Relaxed structures: CaIn5O8

Hydrostatic pressure was applied to CaIn5O8. The atoms and the lattice relaxed at each pressure.

CaIn5O8 (F-43m), at 5 GPa, relaxed in r2SCAN (VASP):
{"group": "F-43m", "cell": {"a": 9.194}, "sites": [["Ca", "4a", 0, 0, 0], ["In", "4c", 0.25, 0.25, 0.25], ["In", "16e", 0.126, 0.126, 0.626], ["O", "16e", 0.1144, 0.1144, 0.3856], ["O", "16e", 0.1388, 0.1388, 0.8612]]}

CaIn5O8 (F-43m), at 5 GPa, relaxed in PBEsol (VASP):
{"group": "F-43m", "cell": {"a": 9.171}, "sites": [["Ca", "4a", 0, 0, 0], ["In", "4c", 0.25, 0.25, 0.25], ["In", "16e", 0.1261, 0.1261, 0.6261], ["O", "16e", 0.1146, 0.1146, 0.3854], ["O", "16e", 0.1382, 0.1382, 0.8618]]}

CaIn5O8 (F-43m), at 10 GPa, relaxed in r2SCAN (VASP):
{"group": "F-43m", "cell": {"a": 9.104}, "sites": [["Ca", "4a", 0, 0, 0], ["In", "4c", 0.25, 0.25, 0.25], ["In", "16e", 0.1259, 0.1259, 0.6259], ["O", "16e", 0.1147, 0.1147, 0.3853], ["O", "16e", 0.1383, 0.1383, 0.8617]]}

CaIn5O8 (F-43m), at 10 GPa, relaxed in PBEsol (VASP):
{"group": "F-43m", "cell": {"a": 9.08}, "sites": [["Ca", "4a", 0, 0, 0], ["In", "4c", 0.25, 0.25, 0.25], ["In", "16e", 0.126, 0.126, 0.626], ["O", "16e", 0.115, 0.115, 0.385], ["O", "16e", 0.1378, 0.1378, 0.8622]]}

CaIn5O8 (F-43m), at 15 GPa, relaxed in r2SCAN (VASP):
{"group": "F-43m", "cell": {"a": 9.027}, "sites": [["Ca", "4a", 0, 0, 0], ["In", "4c", 0.25, 0.25, 0.25], ["In", "16e", 0.1258, 0.1258, 0.6258], ["O", "16e", 0.115, 0.115, 0.385], ["O", "16e", 0.138, 0.138, 0.862]]}

CaIn5O8 (F-43m), at 15 GPa, relaxed in PBEsol (VASP):
{"group": "F-43m", "cell": {"a": 9.0}, "sites": [["Ca", "4a", 0, 0, 0], ["In", "4c", 0.25, 0.25, 0.25], ["In", "16e", 0.1259, 0.1259, 0.6259], ["O", "16e", 0.1152, 0.1152, 0.3848], ["O", "16e", 0.1374, 0.1374, 0.8626]]}
